Relaxed structures: Cd2ZnSSe2

In Cd2ZnSSe2, every Zn atom was replaced by Be, Sn or Hg. Each began in the structure of Cd2ZnSSe2, and the atoms and the lattice relaxed within its symmetry.

Cd2ZnSSe2 (P3m1), relaxed in HSE03 (our DFT code):
{"group": "P3m1", "cell": {"a": 4.176, "c": 10.28}, "sites": [["Cd", "1b", "1/3", "2/3", 0.6817], ["Cd", "1c", "2/3", "1/3", 0.3236], ["S", "1a", 0, 0, 0.7636], ["Se", "1b", "1/3", "2/3", 0.4238], ["Se", "1c", "2/3", "1/3", 0.0657], ["Zn", "1a", 0, 0, 0.9916]]}

Cd2ZnSSe2 (P3m1), relaxed in PBEsol+D3(BJ) (SIESTA):
{"group": "P3m1", "cell": {"a": 4.116, "c": 10.146}, "sites": [["Cd", "1b", "1/3", "2/3", 0.6829], ["Cd", "1c", "2/3", "1/3", 0.3226], ["S", "1a", 0, 0, 0.7631], ["Se", "1b", "1/3", "2/3", 0.4249], ["Se", "1c", "2/3", "1/3", 0.065], ["Zn", "1a", 0, 0, 0.9915]]}

Cd2BeSSe2 (P3m1), relaxed in PBEsol (our DFT code):
{"group": "P3m1", "cell": {"a": 3.997, "c": 9.997}, "sites": [["Be", "1a", 0, 0, 0.9883], ["Cd", "1b", "1/3", "2/3", 0.6871], ["Cd", "1c", "2/3", "1/3", 0.3119], ["S", "1a", 0, 0, 0.7828], ["Se", "1b", "1/3", "2/3", 0.428], ["Se", "1c", "2/3", "1/3", 0.0519]]}

Cd2BeSSe2 (P3m1), relaxed in HSE03 (our DFT code):
{"group": "P3m1", "cell": {"a": 4.039, "c": 10.08}, "sites": [["Be", "1a", 0, 0, 0.9869], ["Cd", "1b", "1/3", "2/3", 0.6876], ["Cd", "1c", "2/3", "1/3", 0.3126], ["S", "1a", 0, 0, 0.7829], ["Se", "1b", "1/3", "2/3", 0.4279], ["Se", "1c", "2/3", "1/3", 0.0521]]}

Cd2SnSSe2 (P3m1), unstable to distortion according to a learned potential, relaxed in r2SCAN (our DFT code):
{"group": "P3m1", "cell": {"a": 4.246, "c": 11.61}, "sites": [["Cd", "1b", "1/3", "2/3", 0.6578], ["Cd", "1c", "2/3", "1/3", 0.3477], ["S", "1a", 0, 0, 0.7208], ["Se", "1b", "1/3", "2/3", 0.4231], ["Se", "1c", "2/3", "1/3", 0.1121], ["Sn", "1a", 0, 0, 0.9884]]}

Cd2SnSSe2 (P3m1), unstable to distortion according to a learned potential, relaxed in PBEsol (our DFT code):
{"group": "P3m1", "cell": {"a": 4.217, "c": 11.44}, "sites": [["Cd", "1b", "1/3", "2/3", 0.6586], ["Cd", "1c", "2/3", "1/3", 0.3468], ["S", "1a", 0, 0, 0.7229], ["Se", "1b", "1/3", "2/3", 0.4241], ["Se", "1c", "2/3", "1/3", 0.1115], ["Sn", "1a", 0, 0, 0.9861]]}

Cd2SnSSe2 (P3m1), unstable to distortion according to a learned potential, relaxed in HSE03 (our DFT code):
{"group": "P3m1", "cell": {"a": 4.264, "c": 11.611}, "sites": [["Cd", "1b", "1/3", "2/3", 0.6583], ["Cd", "1c", "2/3", "1/3", 0.348], ["S", "1a", 0, 0, 0.7212], ["Se", "1b", "1/3", "2/3", 0.4226], ["Se", "1c", "2/3", "1/3", 0.111], ["Sn", "1a", 0, 0, 0.9888]]}

Cd2SnSSe2 (P3m1), unstable to distortion according to a learned potential, relaxed in HSE06 (VASP):
{"group": "P3m1", "cell": {"a": 4.262, "c": 11.599}, "sites": [["Cd", "1b", "1/3", "2/3", 0.6582], ["Cd", "1c", "2/3", "1/3", 0.3478], ["S", "1a", 0, 0, 0.7217], ["Se", "1b", "1/3", "2/3", 0.4226], ["Se", "1c", "2/3", "1/3", 0.1109], ["Sn", "1a", 0, 0, 0.9887]]}

Cd2HgSSe2 (P3m1), relaxed in HSE03 (our DFT code):
{"group": "P3m1", "cell": {"a": 4.296, "c": 10.527}, "sites": [["Cd", "1b", "1/3", "2/3", 0.6755], ["Cd", "1c", "2/3", "1/3", 0.3343], ["Hg", "1a", 0, 0, 0.9905], ["S", "1a", 0, 0, 0.7466], ["Se", "1b", "1/3", "2/3", 0.4218], ["Se", "1c", "2/3", "1/3", 0.0813]]}

Cd2HgSSe2 (P3m1), relaxed in PBEsol+D3(BJ) (SIESTA):
{"group": "P3m1", "cell": {"a": 4.24, "c": 10.4}, "sites": [["Cd", "1b", "1/3", "2/3", 0.6768], ["Cd", "1c", "2/3", "1/3", 0.3354], ["Hg", "1a", 0, 0, 0.9878], ["S", "1a", 0, 0, 0.7442], ["Se", "1b", "1/3", "2/3", 0.4232], ["Se", "1c", "2/3", "1/3", 0.0827]]}

Cd2SnSSe2 (P3m1), held on the lattice of Cd2ZnSSe2, relaxed in r2SCAN (our DFT code):
{"group": "P3m1", "cell": {"a": 4.156, "c": 10.255}, "sites": [["Cd", "1b", "1/3", "2/3", 0.6712], ["Cd", "1c", "2/3", "1/3", 0.3567], ["S", "1a", 0, 0, 0.7107], ["Se", "1b", "1/3", "2/3", 0.4218], ["Se", "1c", "2/3", "1/3", 0.1084], ["Sn", "1a", 0, 0, 0.9811]]}

Cd2SnSSe2 (P3m1), held on the lattice of Cd2ZnSSe2, relaxed in PBEsol (our DFT code):
{"group": "P3m1", "cell": {"a": 4.124, "c": 10.17}, "sites": [["Cd", "1b", "1/3", "2/3", 0.6733], ["Cd", "1c", "2/3", "1/3", 0.3561], ["S", "1a", 0, 0, 0.7098], ["Se", "1b", "1/3", "2/3", 0.4235], ["Se", "1c", "2/3", "1/3", 0.108], ["Sn", "1a", 0, 0, 0.9793]]}

Cd2SnSSe2 (P3m1), held on the lattice of Cd2ZnSSe2, relaxed in HSE03 (our DFT code):
{"group": "P3m1", "cell": {"a": 4.177, "c": 10.28}, "sites": [["Cd", "1b", "1/3", "2/3", 0.6699], ["Cd", "1c", "2/3", "1/3", 0.3562], ["S", "1a", 0, 0, 0.7127], ["Se", "1b", "1/3", "2/3", 0.4209], ["Se", "1c", "2/3", "1/3", 0.1077], ["Sn", "1a", 0, 0, 0.9825]]}

Cd2SnSSe2 (P3m1), held on the lattice of Cd2ZnSSe2, relaxed in HSE06 (VASP):
{"group": "P3m1", "cell": {"a": 4.172, "c": 10.272}, "sites": [["Cd", "1b", "1/3", "2/3", 0.6699], ["Cd", "1c", "2/3", "1/3", 0.356], ["S", "1a", 0, 0, 0.7131], ["Se", "1b", "1/3", "2/3", 0.4209], ["Se", "1c", "2/3", "1/3", 0.1075], ["Sn", "1a", 0, 0, 0.9826]]}
